Crystal record: SrAuP (P213)

The starting structure is a calculated one from the Alexandria database (agm002233694).

Structure relaxed by HSE06 in our DFT code. Also run on that structure: r2SCAN-L (VASP). Relaxed separately: r2SCAN (our DFT code) and the machine-learned potential SevenNet-0.

Computing times, on virtual CPUs of a shared Intel Xeon server
Method | k-points | One run
HSE06 (our DFT code) | 4×4×4 | 93 s on 4 CPUs
r2SCAN (our DFT code) | 4×4×4 | 72 s on 1 CPU
r2SCAN-L (VASP) | 4×4×4 | not given
r2SCAN+SOC (our DFT code) | 4×4×4 | 72 s on 2 CPUs
HISS (our DFT code) | 3×3×3 | 60 s on 2 CPUs
SevenNet-0 | n/a | under 1 s on 1 CPU
One run is the wall time to compute the 12-atom cell from scratch, at fixed geometry with those k-points, plus any analysis of its bands, orbitals and charges, which differs between methods. Semilocal runs correct the energies, forces and stresses of HISS (our DFT code) for a coarse k-mesh, and a single run's time leaves them out.

The formation energy's elemental references include orthorhombic P. r2SCAN-L is an orbital-free form of r2SCAN, which takes the density's Laplacian in place of the kinetic energy density. r2SCAN-L typically makes a semiconductor's gap 0.8 eV too narrow.

The crystal is cubic, P213 (No. 198), with a = 6.634 Å. Its sites are P 4a (0.200, 0.300, 0.700); Sr 4a (0.072, 0.072, 0.072); Au 4a (0.409, 0.409, 0.409). Sr has 4 P at 3.02 to 3.12 Å.

Band gap (eV): HSE06 gives 1.16, r2SCAN gives 0.80, r2SCAN-L gives 0.72
Formation energy (eV/atom): HSE06 gives −0.884, r2SCAN gives −0.945, SevenNet-0 gives −0.887
Volume per atom (Å³): HSE06 gives 24.33, r2SCAN gives 24.16, SevenNet-0 gives 24.83
Bulk modulus (GPa): SevenNet-0 gives 52
Harmonic-mean hole mass (m_e): r2SCAN gives 0.65
Shear modulus (GPa): SevenNet-0 gives 15
Debye temperature from elasticity (K): SevenNet-0 gives 166
Highest TO phonon at Γ (cm⁻¹): SevenNet-0 gives 256

In HSE06 the gap is indirect.

At 0 K, PBEsol in our DFT code finds no imaginary vibration at the zone centre.